Relaxed structures: BaSrZr2O6

Biaxial strain was applied to BaSrZr2O6 in the (001) plane. Positive strain is tensile. The atoms and the rest of the lattice relaxed, so that the only stress is the imposed one.

BaSrZr2O6 (Fm-3m), unstable to distortion according to a learned potential, relaxed in LDA (Quantum ESPRESSO):
{"group": "Fm-3m", "cell": {"a": 8.253}, "sites": [["Ba", "4b", 0, 0, 0.5], ["O", "24d", 0, 0.25, 0.25], ["Sr", "4a", 0, 0, 0], ["Zr", "8c", 0.25, 0.25, 0.25]]}

BaSrZr2O6 (Fm-3m), -0.8% biaxial strain in the (001) plane, relaxed in LDA (Quantum ESPRESSO):
{"group": "I4/mmm", "cell": {"a": 5.789, "c": 8.285}, "sites": [["Ba", "2b", 0, 0, 0.5], ["O", "4c", 0, 0.5, 0], ["O", "8f", 0.25, 0.25, 0.25], ["Sr", "2a", 0, 0, 0], ["Zr", "4d", 0, 0.5, 0.25]]}

BaSrZr2O6 (Fm-3m), -1.6% biaxial strain in the (001) plane, relaxed in LDA (Quantum ESPRESSO):
{"group": "I4/mmm", "cell": {"a": 5.742, "c": 8.318}, "sites": [["Ba", "2b", 0, 0, 0.5], ["O", "4c", 0, 0.5, 0], ["O", "8f", 0.25, 0.25, 0.25], ["Sr", "2a", 0, 0, 0], ["Zr", "4d", 0, 0.5, 0.25]]}

BaSrZr2O6 (Fm-3m), -2.4% biaxial strain in the (001) plane, relaxed in LDA (Quantum ESPRESSO):
{"group": "I4/mmm", "cell": {"a": 5.696, "c": 8.352}, "sites": [["Ba", "2b", 0, 0, 0.5], ["O", "4c", 0, 0.5, 0], ["O", "8f", 0.25, 0.25, 0.25], ["Sr", "2a", 0, 0, 0], ["Zr", "4d", 0, 0.5, 0.25]]}

BaSrZr2O6 (Fm-3m), -2.4% biaxial strain in the (001) plane, other dimensions held, relaxed in LDA (Quantum ESPRESSO):
{"group": "I4/mmm", "cell": {"a": 5.696, "c": 8.253}, "sites": [["Ba", "2b", 0, 0, 0.5], ["O", "4c", 0, 0.5, 0], ["O", "8f", 0.25, 0.25, 0.25], ["Sr", "2a", 0, 0, 0], ["Zr", "4d", 0, 0.5, 0.25]]}
